Relaxed structures: Si2GeSn

A uniaxial stress strained Si2GeSn along [11-20]. Positive strain is tensile. The atoms and the rest of the lattice relaxed, so that the only stress is the imposed one.

Si2GeSn (P3m1), -1.6% uniaxial strain along [11-20], relaxed in PBEsol (VASP):
{"group": "Cm", "cell": {"a": 7.067, "b": 3.996, "c": 6.738, "beta": 90.05}, "sites": [["Ge", "2a", 0.0013, 0, 0.0455], ["Si", "2a", 0.3317, 0, 0.5835], ["Si", "2a", 0.3326, 0, 0.9332], ["Sn", "2a", 0.0011, 0, 0.4377]]}

Si2GeSn (P3m1), -0.8% uniaxial strain along [11-20], relaxed in PBEsol (VASP):
{"group": "Cm", "cell": {"a": 7.05, "b": 4.028, "c": 6.73, "beta": 90.03}, "sites": [["Ge", "2a", 0.0006, 0, 0.0453], ["Si", "2a", 0.3325, 0, 0.5831], ["Si", "2a", 0.333, 0, 0.9334], ["Sn", "2a", 0.0006, 0, 0.4382]]}

Si2GeSn (P3m1), +0.8% uniaxial strain along [11-20], relaxed in PBEsol (VASP):
{"group": "Cm", "cell": {"a": 7.015, "b": 4.093, "c": 6.716, "beta": 90.03}, "sites": [["Ge", "2a", 0.0006, 0, 0.045], ["Si", "2a", 0.1658, 0.5, 0.5823], ["Si", "2a", 0.1663, 0.5, 0.9337], ["Sn", "2a", 0.0006, 0, 0.439]]}

Si2GeSn (P3m1), +1.6% uniaxial strain along [11-20], relaxed in PBEsol (VASP):
{"group": "Cm", "cell": {"a": 6.997, "b": 4.126, "c": 6.709, "beta": 90.05}, "sites": [["Ge", "2a", 0.0013, 0, 0.0447], ["Si", "2a", 0.165, 0.5, 0.582], ["Si", "2a", 0.1659, 0.5, 0.9339], ["Sn", "2a", 0.0011, 0, 0.4394]]}

Si2GeSn (P3m1), +1.6% uniaxial strain along [11-20], other dimensions held, relaxed in PBEsol (VASP):
{"group": "Cm", "cell": {"a": 7.033, "b": 4.126, "c": 6.723, "beta": 90.0}, "sites": [["Ge", "2a", 0.0009, 0, 0.9552], ["Si", "2a", 0.1654, 0.5, 0.4181], ["Si", "2a", 0.1661, 0.5, 0.0663], ["Sn", "2a", 0.0009, 0, 0.5604]]}
